Relaxed structures: Sc3CuAl2

Films of Sc3CuAl2 with (101) faces were cut to different thicknesses. Each has the bulk's composition, and bare surfaces. Indices refer to the conventional cell of the ordered crystal (P4/mmm). On the cubic axes of the simpler crystal in which Al and Cu aren't told apart, (101) is of the type {310}. The in-plane lattice was held at the bulk's, and all atoms relaxed.

Sc3CuAl2 (P4/mmm), relaxed in PBEsol:
{"group": "P4/mmm", "cell": {"a": 3.202, "c": 10.622}, "sites": [["Al", "2h", 0.5, 0.5, 0.1754], ["Cu", "1d", 0.5, 0.5, 0.5], ["Sc", "1a", 0, 0, 0], ["Sc", "2g", 0, 0, 0.3496]]}

The (101) surface of Sc3CuAl2 (P4/mmm), 6.1 Å film, relaxed in r2SCAN:
12
Lattice="11.1581 0 0 0 3.231 0 0 0 18.2081" pbc="T T F"
Al 0.817 1.615 6.408
Sc 6.58 0 6.916
Sc 9.855 0 7.507
Sc 2.883 0 7.784
Cu 5.102 1.615 8.246
Al 7.731 1.615 9.058
Al 0.643 1.615 9.15
Cu 3.272 1.615 9.962
Sc 5.491 0 10.424
Sc 9.678 0 10.701
Sc 1.794 0 11.292
Al 7.558 1.615 11.801

The (101) surface of Sc3CuAl2 (P4/mmm), 6.1 Å film, relaxed in PBEsol:
12
Lattice="11.0959 0 0 0 3.2016 0 0 0 18.2081" pbc="T T F"
Al 0.824 1.601 6.416
Sc 6.569 0 6.917
Sc 9.806 0 7.525
Sc 2.868 0 7.812
Cu 5.082 1.601 8.245
Al 7.7 1.601 9.048
Al 0.628 1.601 9.16
Cu 3.245 1.601 9.963
Sc 5.46 0 10.396
Sc 9.618 0 10.683
Sc 1.759 0 11.291
Al 7.504 1.601 11.792

The (101) surface of Sc3CuAl2 (P4/mmm), 9.2 Å film, relaxed in r2SCAN:
18
Lattice="11.1581 0 0 0 3.231 0 0 0 21.2731" pbc="T T F"
Al 1.021 1.615 6.537
Sc 6.437 0 6.719
Sc 9.896 0 7.202
Cu 4.984 1.615 8.155
Sc 2.782 0 8.336
Al 7.867 1.615 8.594
Al 0.276 1.615 9.148
Sc 5.878 0 10.015
Sc 9.302 0 10.637
Cu 3.723 1.615 10.637
Sc 1.568 0 11.258
Al 7.171 1.615 12.125
Al 10.738 1.615 12.68
Sc 4.664 0 12.937
Cu 2.463 1.615 13.118
Sc 8.709 0 14.071
Sc 1.009 0 14.554
Al 6.426 1.615 14.736

The (101) surface of Sc3CuAl2 (P4/mmm), 9.2 Å film, relaxed in PBEsol:
18
Lattice="11.0959 0 0 0 3.2016 0 0 0 21.2731" pbc="T T F"
Al 1.022 1.601 6.566
Sc 6.415 0 6.751
Sc 9.837 0 7.23
Cu 4.946 1.601 8.168
Sc 2.759 0 8.372
Al 7.829 1.601 8.616
Al 0.268 1.601 9.173
Sc 5.847 0 10.014
Sc 9.251 0 10.637
Cu 3.703 1.601 10.637
Sc 1.559 0 11.259
Al 7.137 1.601 12.1
Al 10.672 1.601 12.657
Sc 4.646 0 12.901
Cu 2.46 1.601 13.106
Sc 8.664 0 14.043
Sc 0.99 0 14.522
Al 6.383 1.601 14.707

The (101) surface of Sc3CuAl2 (P4/mmm), 12.3 Å film, relaxed in r2SCAN:
24
Lattice="11.1581 0 0 0 3.231 0 0 0 24.3381" pbc="T T F"
Sc 6.383 0 6.522
Al 1.099 1.615 6.684
Sc 10.007 0 7.302
Cu 4.958 1.615 8.001
Al 7.794 1.615 8.366
Sc 2.782 0 8.469
Al 0.352 1.615 9.403
Sc 5.862 0 9.86
Sc 9.159 0 10.444
Cu 3.776 1.615 10.566
Sc 1.752 0 11.573
Al 7.116 1.615 11.94
Al 10.561 1.615 12.399
Sc 4.767 0 12.765
Cu 2.743 1.615 13.772
Sc 8.518 0 13.894
Sc 0.657 0 14.478
Al 6.167 1.615 14.935
Sc 3.736 0 15.869
Al 9.883 1.615 15.972
Cu 1.561 1.615 16.337
Sc 7.67 0 17.036
Al 5.42 1.615 17.654
Sc 0.135 0 17.816

The (101) surface of Sc3CuAl2 (P4/mmm), 12.3 Å film, relaxed in PBEsol:
24
Lattice="11.0959 0 0 0 3.2016 0 0 0 24.3381" pbc="T T F"
Sc 6.354 0 6.567
Al 1.102 1.601 6.72
Sc 9.945 0 7.336
Cu 4.911 1.601 8.028
Al 7.756 1.601 8.403
Sc 2.756 0 8.518
Al 0.34 1.601 9.431
Sc 5.829 0 9.874
Sc 9.105 0 10.46
Cu 3.754 1.601 10.591
Sc 1.735 0 11.58
Al 7.077 1.601 11.936
Al 10.501 1.601 12.402
Sc 4.748 0 12.758
Cu 2.728 1.601 13.748
Sc 8.473 0 13.878
Sc 0.653 0 14.464
Al 6.142 1.601 14.907
Sc 3.727 0 15.82
Al 9.822 1.601 15.935
Cu 1.571 1.601 16.31
Sc 7.634 0 17.002
Al 5.38 1.601 17.618
Sc 0.129 0 17.771

The (101) surface of Sc3CuAl2 (P4/mmm), 15.3 Å film, relaxed in r2SCAN:
30
Lattice="11.1581 0 0 0 3.231 0 0 0 27.403" pbc="T T F"
Sc 6.715 0 6.612
Al 0.978 1.615 6.576
Sc 9.977 0 7.454
Cu 5 1.615 7.798
Sc 2.776 0 8.197
Al 7.838 1.615 8.713
Al 0.516 1.615 9.361
Sc 5.636 0 9.733
Cu 3.41 1.615 10.341
Sc 9.406 0 10.638
Sc 1.647 0 11.629
Al 7.075 1.615 11.659
Sc 4.696 0 12.556
Al 10.641 1.615 12.819
Sc 8.375 0 13.702
Cu 2.796 1.615 13.702
Al 6.108 1.615 14.584
Sc 0.895 0 14.847
Al 9.674 1.615 15.744
Sc 3.944 0 15.774
Sc 7.343 0 16.765
Cu 2.181 1.615 17.062
Sc 11.113 0 17.67
Al 5.075 1.615 18.042
Al 8.911 1.615 18.69
Sc 2.815 0 19.206
Cu 0.591 1.615 19.605
Sc 6.772 0 19.949
Sc 10.034 0 20.791
Al 4.613 1.615 20.827

The (101) surface of Sc3CuAl2 (P4/mmm), 15.3 Å film, relaxed in PBEsol:
30
Lattice="11.0959 0 0 0 3.2016 0 0 0 27.403" pbc="T T F"
Al 0.985 1.601 6.623
Sc 6.693 0 6.668
Sc 9.924 0 7.507
Cu 4.959 1.601 7.83
Sc 2.752 0 8.267
Al 7.805 1.601 8.751
Al 0.498 1.601 9.412
Sc 5.614 0 9.757
Cu 3.399 1.601 10.382
Sc 9.349 0 10.666
Sc 1.64 0 11.652
Al 7.034 1.601 11.675
Sc 4.676 0 12.566
Al 10.582 1.601 12.818
Sc 8.328 0 13.702
Cu 2.78 1.601 13.702
Al 6.073 1.601 14.585
Sc 0.884 0 14.837
Al 9.622 1.601 15.728
Sc 3.92 0 15.751
Sc 7.307 0 16.737
Cu 2.161 1.601 17.021
Sc 11.042 0 17.646
Al 5.062 1.601 17.991
Al 8.851 1.601 18.652
Sc 2.808 0 19.136
Cu 0.6 1.601 19.573
Sc 6.732 0 19.896
Sc 9.962 0 20.735
Al 4.575 1.601 20.78
